Relaxed structures: Zr3Nb3C2N4

One point defect at a time was put into Zr3Nb3C2N4: Nb-on-Zr antisite (site 1 of 3); Zr vacancy (site 3 of 3); Nb vacancy (site 2 of 3). The perfect cell has 48 atoms. Its lattice was held, and the atoms relaxed.

Zr3Nb3C2N4 (P4mm), relaxed in r2SCAN:
{"group": "P4mm", "cell": {"a": 3.192, "c": 13.654}, "sites": [["C", "1a", 0, 0, 0.1711], ["C", "1b", 0.5, 0.5, 0.3345], ["N", "1a", 0, 0, 0.4975], ["N", "1a", 0, 0, 0.8339], ["N", "1b", 0.5, 0.5, 0.0015], ["N", "1b", 0.5, 0.5, 0.6618], ["Nb", "1a", 0, 0, 0.3331], ["Nb", "1b", 0.5, 0.5, 0.176], ["Nb", "1b", 0.5, 0.5, 0.4927], ["Zr", "1a", 0, 0, 0.0056], ["Zr", "1a", 0, 0, 0.6619], ["Zr", "1b", 0.5, 0.5, 0.8305]]}

Zr3Nb3C2N4 (P4mm), relaxed in PBEsol:
{"group": "P4mm", "cell": {"a": 3.169, "c": 13.546}, "sites": [["C", "1a", 0, 0, 0.1712], ["C", "1b", 0.5, 0.5, 0.3341], ["N", "1a", 0, 0, 0.497], ["N", "1a", 0, 0, 0.8331], ["N", "1b", 0.5, 0.5, 0.0022], ["N", "1b", 0.5, 0.5, 0.6628], ["Nb", "1a", 0, 0, 0.3334], ["Nb", "1b", 0.5, 0.5, 0.1739], ["Nb", "1b", 0.5, 0.5, 0.4944], ["Zr", "1a", 0, 0, 0.0046], ["Zr", "1a", 0, 0, 0.6618], ["Zr", "1b", 0.5, 0.5, 0.8314]]}

A neutral Nb-on-Zr antisite (site 1 of 3) in Zr3Nb3C2N4 (P4mm), 48-atom cell, relaxed in r2SCAN:
{"group": "I4mm", "cell": {"a": 6.384, "c": 27.308}, "sites": [["C", "2a", 0, 0, 0.333], ["C", "2a", 0, 0, 0.8329], ["C", "4b", 0, 0.5, 0.3328], ["C", "8c", 0.2499, 0.2499, 0.9148], ["N", "2a", 0, 0, 0.1708], ["N", "2a", 0, 0, 0.4992], ["N", "2a", 0, 0, 0.6697], ["N", "2a", 0, 0, 0.9997], ["N", "4b", 0, 0.5, 0.1688], ["N", "4b", 0, 0.5, 0.4996], ["N", "8c", 0.2496, 0.2496, 0.5828], ["N", "8c", 0.2498, 0.2498, 0.2506], ["Nb", "2a", 0, 0, 0.0864], ["Nb", "2a", 0, 0, 0.2551], ["Nb", "2a", 0, 0, 0.4113], ["Nb", "2a", 0, 0, 0.7546], ["Nb", "2a", 0, 0, 0.9109], ["Nb", "4b", 0, 0.5, 0.2536], ["Nb", "4b", 0, 0.5, 0.4122], ["Nb", "8c", 0.2498, 0.2498, 0.8333], ["Zr", "2a", 0, 0, 0.5847], ["Zr", "4b", 0, 0.5, 0.0846], ["Zr", "8c", 0.2485, 0.2485, 0.1678], ["Zr", "8c", 0.2487, 0.2487, 0.9979]]}

A neutral Nb-on-Zr antisite (site 1 of 3) in Zr3Nb3C2N4 (P4mm), 48-atom cell, relaxed in PBEsol:
{"group": "I4mm", "cell": {"a": 6.337, "c": 27.091}, "sites": [["C", "2a", 0, 0, 0.333], ["C", "2a", 0, 0, 0.8332], ["C", "4b", 0, 0.5, 0.3329], ["C", "8c", 0.25, 0.25, 0.9146], ["N", "2a", 0, 0, 0.1688], ["N", "2a", 0, 0, 0.4988], ["N", "2a", 0, 0, 0.669], ["N", "2a", 0, 0, 0.9993], ["N", "4b", 0, 0.5, 0.1681], ["N", "4b", 0, 0.5, 0.4992], ["N", "8c", 0.2492, 0.2492, 0.0835], ["N", "8c", 0.2499, 0.2499, 0.2512], ["Nb", "2a", 0, 0, 0.0848], ["Nb", "2a", 0, 0, 0.2536], ["Nb", "2a", 0, 0, 0.4127], ["Nb", "2a", 0, 0, 0.7533], ["Nb", "2a", 0, 0, 0.9126], ["Nb", "4b", 0, 0.5, 0.2524], ["Nb", "4b", 0, 0.5, 0.4134], ["Nb", "8c", 0.25, 0.25, 0.8332], ["Zr", "2a", 0, 0, 0.5842], ["Zr", "4b", 0, 0.5, 0.0841], ["Zr", "8c", 0.2489, 0.2489, 0.9982], ["Zr", "8c", 0.249, 0.249, 0.1685]]}

A neutral Zr vacancy (site 3 of 3) in Zr3Nb3C2N4 (P4mm), 48-atom cell, relaxed in r2SCAN:
{"group": "I4mm", "cell": {"a": 6.384, "c": 27.308}, "sites": [["C", "2a", 0, 0, 0.1661], ["C", "2a", 0, 0, 0.6639], ["C", "4b", 0, 0.5, 0.1647], ["C", "8c", 0.2499, 0.2499, 0.0833], ["N", "2a", 0, 0, 0.0011], ["N", "2a", 0, 0, 0.3378], ["N", "2a", 0, 0, 0.5031], ["N", "2a", 0, 0, 0.8337], ["N", "4b", 0, 0.5, 0.0025], ["N", "4b", 0, 0.5, 0.3321], ["N", "8c", 0.2413, 0.2413, 0.7502], ["N", "8c", 0.2492, 0.2492, 0.9167], ["Nb", "2a", 0, 0, 0.0821], ["Nb", "2a", 0, 0, 0.5853], ["Nb", "4b", 0, 0.5, 0.0853], ["Nb", "8c", 0.2406, 0.2406, 0.1643], ["Nb", "8c", 0.2476, 0.2476, 0.5026], ["Zr", "2a", 0, 0, 0.4208], ["Zr", "2a", 0, 0, 0.7439], ["Zr", "2a", 0, 0, 0.9199], ["Zr", "4b", 0, 0.5, 0.2465], ["Zr", "4b", 0, 0.5, 0.4196], ["Zr", "8c", 0.246, 0.246, 0.3311]]}

A neutral Zr vacancy (site 3 of 3) in Zr3Nb3C2N4 (P4mm), 48-atom cell, relaxed in PBEsol:
{"group": "I4mm", "cell": {"a": 6.337, "c": 27.091}, "sites": [["C", "2a", 0, 0, 0.1661], ["C", "2a", 0, 0, 0.6644], ["C", "4b", 0, 0.5, 0.1647], ["C", "8c", 0.2498, 0.2498, 0.0834], ["N", "2a", 0, 0, 0.0013], ["N", "2a", 0, 0, 0.3372], ["N", "2a", 0, 0, 0.503], ["N", "2a", 0, 0, 0.8331], ["N", "4b", 0, 0.5, 0.0022], ["N", "4b", 0, 0.5, 0.3324], ["N", "8c", 0.2432, 0.2432, 0.7496], ["N", "8c", 0.2496, 0.2496, 0.917], ["Nb", "2a", 0, 0, 0.0825], ["Nb", "2a", 0, 0, 0.585], ["Nb", "4b", 0, 0.5, 0.0848], ["Nb", "8c", 0.2432, 0.2432, 0.165], ["Nb", "8c", 0.2487, 0.2487, 0.5023], ["Zr", "2a", 0, 0, 0.4204], ["Zr", "2a", 0, 0, 0.7452], ["Zr", "2a", 0, 0, 0.9193], ["Zr", "4b", 0, 0.5, 0.2471], ["Zr", "4b", 0, 0.5, 0.4189], ["Zr", "8c", 0.2463, 0.2463, 0.3312]]}

A neutral Nb vacancy (site 2 of 3) in Zr3Nb3C2N4 (P4mm), 48-atom cell, relaxed in r2SCAN:
{"group": "I4mm", "cell": {"a": 6.384, "c": 27.308}, "sites": [["C", "2a", 0, 0, 0.1634], ["C", "2a", 0, 0, 0.6663], ["C", "4b", 0, 0.5, 0.1643], ["C", "8c", 0.2471, 0.2471, 0.5828], ["N", "2a", 0, 0, 0.0017], ["N", "2a", 0, 0, 0.3313], ["N", "2a", 0, 0, 0.5002], ["N", "2a", 0, 0, 0.8344], ["N", "4b", 0, 0.5, 0.0013], ["N", "4b", 0, 0.5, 0.3324], ["N", "8c", 0.2494, 0.2494, 0.4202], ["N", "8c", 0.2495, 0.2495, 0.7492], ["Nb", "2a", 0, 0, 0.0823], ["Nb", "4b", 0, 0.5, 0.0831], ["Nb", "8c", 0.2425, 0.2425, 0.5071], ["Nb", "8c", 0.2474, 0.2474, 0.6596], ["Zr", "2a", 0, 0, 0.2451], ["Zr", "2a", 0, 0, 0.417], ["Zr", "2a", 0, 0, 0.7483], ["Zr", "2a", 0, 0, 0.9205], ["Zr", "4b", 0, 0.5, 0.2476], ["Zr", "4b", 0, 0.5, 0.4173], ["Zr", "8c", 0.2497, 0.2497, 0.3347]]}

A neutral Nb vacancy (site 2 of 3) in Zr3Nb3C2N4 (P4mm), 48-atom cell, relaxed in PBEsol:
{"group": "I4mm", "cell": {"a": 6.337, "c": 27.091}, "sites": [["C", "2a", 0, 0, 0.1633], ["C", "2a", 0, 0, 0.6653], ["C", "4b", 0, 0.5, 0.1643], ["C", "8c", 0.247, 0.247, 0.5828], ["N", "2a", 0, 0, 0.0021], ["N", "2a", 0, 0, 0.3318], ["N", "2a", 0, 0, 0.5011], ["N", "2a", 0, 0, 0.8344], ["N", "4b", 0, 0.5, 0.0015], ["N", "4b", 0, 0.5, 0.3328], ["N", "8c", 0.2492, 0.2492, 0.4199], ["N", "8c", 0.2496, 0.2496, 0.7487], ["Nb", "2a", 0, 0, 0.0824], ["Nb", "4b", 0, 0.5, 0.0829], ["Nb", "8c", 0.2431, 0.2431, 0.506], ["Nb", "8c", 0.2473, 0.2473, 0.6607], ["Zr", "2a", 0, 0, 0.2456], ["Zr", "2a", 0, 0, 0.4173], ["Zr", "2a", 0, 0, 0.7487], ["Zr", "2a", 0, 0, 0.9204], ["Zr", "4b", 0, 0.5, 0.248], ["Zr", "4b", 0, 0.5, 0.4175], ["Zr", "8c", 0.25, 0.25, 0.3344]]}
